Rb2AgCoCl6 (P-3m1)

The starting structure is a calculated one, made by putting other elements into a structure from the Materials Project or the Crystallography Open Database and relaxing it with the learned potential PET-OMat.

Method
We optimised the atoms and lattice with plane-wave HSE06 in VASP, keeping the symmetry. We then ran PBEsol+U (VASP; U = 3.32 eV on Co d) on the result. For comparison we relaxed it with r2SCAN (VASP) and the machine-learned potential PET-OMat-S.

Computing times, on virtual CPUs of a shared Intel Xeon server
Method | k-points | One run
HSE06 (VASP) | 2×2×2 | 6.3 min on 2 CPUs
r2SCAN (VASP) | 5×5×4 | 4.8 min on 2 CPUs
PBEsol+U (VASP) | 5×5×4 | 3.4 min on 1 CPU
TM (VASP) | 5×5×4 | 16 min on 2 CPUs
N12-SX (VASP) | 3×3×2 | 1.9 min on 12 CPUs
PET-OMat-S | n/a | under 1 s on 1 CPU
One run is the wall time to compute the 10-atom cell from scratch, at fixed geometry with those k-points, plus any analysis of its bands, orbitals and charges, which differs between methods. Semilocal runs correct the energies, forces and stresses of HSE06 (VASP) for a coarse k-mesh, and a single run's time leaves them out.

The properties listed below are for a state with no moment on Co. The HSE06 k-mesh is coarse, which can put its gap about 0.1 eV off.

Structure
The crystal is trigonal, P-3m1 (No. 164), with a = 7.037 Å, c = 6.728 Å. Its sites are Cl 6i (0.3028, 0.1514, 0.304); Co 1b (0, 0, 1/2); Rb 2d (1/3, 2/3, 0.316); Ag 1a (0, 0, 0).

Properties
Property | Method and value
Band gap (eV) | HSE06 gives 2.72, r2SCAN gives 1.14, PBEsol+U gives 1.22
Formation energy (eV/atom) | HSE06 gives −1.298, r2SCAN gives −1.376, PET-OMat-S gives −1.308
Volume per atom (Å³) | HSE06 gives 28.86, r2SCAN gives 27.34, PET-OMat-S gives 29.21
Bulk modulus (GPa) | PET-OMat-S gives 10
Harmonic-mean electron mass (m_e) | r2SCAN gives 1.948
Shear modulus (GPa) | PET-OMat-S gives 3
Highest TO phonon at Γ (cm⁻¹) | PET-OMat-S gives 311

In HSE06 the gap is indirect; the valence edge is mainly Cl p and Ag d; the conduction edge is mainly Co d and Cl p.

Stability
At 0 K, PBEsol in the program GPAW finds no imaginary vibration at the zone centre.